Relaxed structures: ScPtZn

In ScPtZn, a fraction x of the Sc atoms was replaced by Zr. Every composition used one cell of 9 atoms with 3 of these sites, and the atoms and the lattice relaxed.

ScPtZn (P-62m), relaxed in PBEsol (our DFT code):
{"group": "P-62m", "cell": {"a": 7.019, "c": 3.564}, "sites": [["Pt", "1a", 0, 0, 0], ["Pt", "2d", "1/3", "2/3", 0.5], ["Sc", "3f", 0, 0.6007, 0], ["Zn", "3g", 0, 0.2635, 0.5]]}

ScPtZn (P-62m), relaxed in BEEF-vdW (VASP):
{"group": "P-62m", "cell": {"a": 7.171, "c": 3.617}, "sites": [["Pt", "1a", 0, 0, 0], ["Pt", "2d", "1/3", "2/3", 0.5], ["Sc", "3f", 0, 0.6014, 0], ["Zn", "3g", 0, 0.2648, 0.5]]}

ScPtZn (P-62m), relaxed in LDA (VASP):
{"group": "P-62m", "cell": {"a": 6.983, "c": 3.508}, "sites": [["Pt", "1a", 0, 0, 0], ["Pt", "2d", "1/3", "2/3", 0.5], ["Sc", "3f", 0, 0.6015, 0], ["Zn", "3g", 0, 0.265, 0.5]]}

ScPtZn (P-62m), relaxed in r2SCAN+D3(BJ)-ATM (our DFT code):
{"group": "P-62m", "cell": {"a": 7.001, "c": 3.625}, "sites": [["Pt", "1a", 0, 0, 0], ["Pt", "2d", "1/3", "2/3", 0.5], ["Sc", "3f", 0, 0.5991, 0], ["Zn", "3g", 0, 0.2608, 0.5]]}

ScPtZn (P-62m), relaxed in HSE06 (our DFT code):
{"group": "P-62m", "cell": {"a": 7.057, "c": 3.649}, "sites": [["Pt", "1a", 0, 0, 0], ["Pt", "2d", "1/3", "2/3", 0.5], ["Sc", "3f", 0, 0.5992, 0], ["Zn", "3g", 0, 0.2605, 0.5]]}

ZrSc2Pt3Zn3 (Amm2), relaxed in PBEsol (our DFT code):
{"group": "Amm2", "cell": {"a": 3.469, "b": 12.331, "c": 7.109}, "sites": [["Pt", "2a", 0, 0, 0.0007], ["Pt", "4e", 0.5, 0.1661, 0.4996], ["Sc", "4d", 0, 0.1978, 0.8008], ["Zn", "2b", 0.5, 0, 0.7353], ["Zn", "4e", 0.5, 0.1349, 0.1323], ["Zr", "2a", 0, 0, 0.3986]]}

ZrSc2Pt3Zn3 (Amm2), relaxed in BEEF-vdW (VASP):
{"group": "Amm2", "cell": {"a": 3.522, "b": 12.582, "c": 7.251}, "sites": [["Pt", "2a", 0, 0, 0.0003], ["Pt", "4e", 0.5, 0.1663, 0.4997], ["Sc", "4d", 0, 0.1976, 0.801], ["Zn", "2b", 0.5, 0, 0.7338], ["Zn", "4e", 0.5, 0.1352, 0.1332], ["Zr", "2a", 0, 0, 0.398]]}

ZrSc2Pt3Zn3 (Amm2), relaxed in LDA (VASP):
{"group": "Amm2", "cell": {"a": 3.434, "b": 12.254, "c": 7.058}, "sites": [["Pt", "2a", 0, 0, 0.0002], ["Pt", "4e", 0.5, 0.1665, 0.4999], ["Sc", "4d", 0, 0.1977, 0.8011], ["Zn", "2b", 0.5, 0, 0.7345], ["Zn", "4e", 0.5, 0.1352, 0.1326], ["Zr", "2a", 0, 0, 0.3983]]}

ZrSc2Pt3Zn3 (Amm2), relaxed in r2SCAN+D3(BJ)-ATM (our DFT code):
{"group": "Amm2", "cell": {"a": 3.533, "b": 12.311, "c": 7.084}, "sites": [["Pt", "2a", 0, 0, 0.0011], ["Pt", "4e", 0.5, 0.1661, 0.4997], ["Sc", "4d", 0, 0.1987, 0.7997], ["Zn", "2b", 0.5, 0, 0.7384], ["Zn", "4e", 0.5, 0.1337, 0.1305], ["Zr", "2a", 0, 0, 0.4009]]}

ZrSc2Pt3Zn3 (Amm2), relaxed in HSE06 (our DFT code):
{"group": "Amm2", "cell": {"a": 3.516, "b": 12.436, "c": 7.168}, "sites": [["Pt", "2a", 0, 0, 0.0011], ["Pt", "4e", 0.5, 0.1657, 0.499], ["Sc", "4d", 0, 0.1982, 0.7994], ["Zn", "2b", 0.5, 0, 0.7373], ["Zn", "4e", 0.5, 0.1341, 0.1316], ["Zr", "2a", 0, 0, 0.4016]]}

Zr2ScPt3Zn3 (Amm2), relaxed in PBEsol (our DFT code):
{"group": "Amm2", "cell": {"a": 3.452, "b": 12.36, "c": 7.146}, "sites": [["Pt", "2a", 0, 0, 0.9985], ["Pt", "4e", 0.5, 0.1673, 0.5011], ["Sc", "2a", 0, 0, 0.3948], ["Zn", "2b", 0.5, 0, 0.7295], ["Zn", "4e", 0.5, 0.1327, 0.1351], ["Zr", "4d", 0, 0.1994, 0.8025]]}

Zr2ScPt3Zn3 (Amm2), relaxed in r2SCAN+D3(BJ)-ATM (our DFT code):
{"group": "Amm2", "cell": {"a": 3.506, "b": 12.329, "c": 7.149}, "sites": [["Pt", "2a", 0, 0, 0.9984], ["Pt", "4e", 0.5, 0.1672, 0.501], ["Sc", "2a", 0, 0, 0.3965], ["Zn", "2b", 0.5, 0, 0.7318], ["Zn", "4e", 0.5, 0.1313, 0.1341], ["Zr", "4d", 0, 0.2005, 0.8015]]}

ZrPtZn (P-62m), relaxed in r2SCAN (our DFT code):
{"group": "P-62m", "cell": {"a": 7.159, "c": 3.526}, "sites": [["Pt", "1a", 0, 0, 0], ["Pt", "2d", "1/3", "2/3", 0.5], ["Zn", "3g", 0, 0.2655, 0.5], ["Zr", "3f", 0, 0.6025, 0]]}

ZrPtZn (P-62m), relaxed in BEEF-vdW (VASP):
{"group": "P-62m", "cell": {"a": 7.312, "c": 3.473}, "sites": [["Pt", "1a", 0, 0, 0], ["Pt", "2d", "1/3", "2/3", 0.5], ["Zn", "3g", 0, 0.2707, 0.5], ["Zr", "3f", 0, 0.6065, 0]]}

ZrPtZn (P-62m), relaxed in r2SCAN+D3(BJ)-ATM (our DFT code):
{"group": "P-62m", "cell": {"a": 7.161, "c": 3.491}, "sites": [["Pt", "1a", 0, 0, 0], ["Pt", "2d", "1/3", "2/3", 0.5], ["Zn", "3g", 0, 0.2667, 0.5], ["Zr", "3f", 0, 0.6034, 0]]}

ZrPtZn (P-62m), relaxed in LDA (SIESTA):
{"group": "P-62m", "cell": {"a": 7.084, "c": 3.426}, "sites": [["Pt", "1a", 0, 0, 0], ["Pt", "2d", "1/3", "2/3", 0.5], ["Zn", "3g", 0, 0.2675, 0.5], ["Zr", "3f", 0, 0.605, 0]]}
